Tetragonal Ca2MnVO6 from first principles

This crystal was modelled from Ca2CoVO6 (P4/mmm; itself made from SrCoO3 by substitution) by replacing Co by Mn.

Structure relaxed by PBE in the program VASP. Relaxed separately: the machine-learned potential SevenNet-0.

Computing times, on virtual CPUs of a shared server
Method | k-points | One run
PBE (VASP) | 8×8×4 | 2.6 min on 4 CPUs
SevenNet-0 | n/a | under 1 s on 1 CPU
One run is the wall time to compute the 10-atom cell from scratch, at fixed geometry with those k-points, plus any analysis of its bands, orbitals and charges, which differs between methods.

A machine-learned potential finds that this structure, once disturbed, distorts and gains at least 79 meV per atom. The density of states is a broadened average over interpolated bands, and can be 20% or more from the value at the Fermi level itself. PBE often misses the gap of magnetic compounds like this one. The formation energy's elemental references include antiferromagnetic fcc Mn. The spins were started parallel, and another order may lie lower.

data_Ca2MnVO6
_symmetry_space_group_name_H-M 'P4/mmm'
_symmetry_Int_Tables_number 123
_cell_length_a 3.808
_cell_length_b 3.808
_cell_length_c 7.512
_cell_angle_alpha 90
_cell_angle_beta 90
_cell_angle_gamma 90
loop_
_atom_site_label
_atom_site_fract_x
_atom_site_fract_y
_atom_site_fract_z
O1 0 0.5 0
O2 0 0 0.2508
O3 0 0.5 0.5
Ca1 0.5 0.5 0.2366
V1 0 0 0.5
Mn1 0 0 0

Property | PBE | SevenNet-0
Formation energy (eV/atom) | −2.516 | n/a
Spin moment per atom (μB) | 0.28 | n/a
Volume per atom (Å³) | 10.90 | 11.35
Bulk modulus (GPa) | n/a | 133
Density of states at E_F (states/eV per atom) | 0.21 | n/a

It has no band gap in PBE, and the states at the Fermi level are mainly V d and Mn d.

At 0 K, SevenNet-0 finds it unstable, with imaginary vibration at the zone centre (down to 125i cm⁻¹).